Trigonal Mo3SnS6Se2 from first principles

This crystal was derived from Mo3ReS6Se2 (P3m1; itself made from MoS2 by substitution) by replacing Re by Sn.

Structure relaxed by PBE+D3(BJ) in the program GPAW.

Computing times, on virtual CPUs of a shared server
Method | k-points | One run
PBE+D3(BJ) (GPAW) | 11×11×1 | 2.4 min on 6 CPUs
One run is the wall time to compute the 12-atom cell from scratch, at fixed geometry with those k-points, plus any analysis of its bands, orbitals and charges, which differs between methods.

The formation energy's elemental references include the S8 molecule.

Method | Band gap (eV) | Formation energy (eV/atom) | Volume per atom (Å³)
PBE+D3(BJ) | 0.16 | −0.675 | 18.92

The crystal is trigonal (P3m1). Its primitive cell in POSCAR format:
Mo3SnS6Se2
1.0
3.2907 0 0
-1.6454 2.8498 0
0 0 24.2142
S Se Mo Sn
6 2 3 1
Direct
0.6667 0.3333 0.3111
0.3333 0.6667 0.0577
0.6667 0.3333 0.806
0.3333 0.6667 0.6904
0.6667 0.3333 0.9429
0.3333 0.6667 0.5647
0.3333 0.6667 0.1893
0.6667 0.3333 0.4427
0.6667 0.3333 0.1198
0.3333 0.6667 0.3733
0.6667 0.3333 0.6275
0.3333 0.6667 0.8746

Sn has 6 S at 2.52 Å.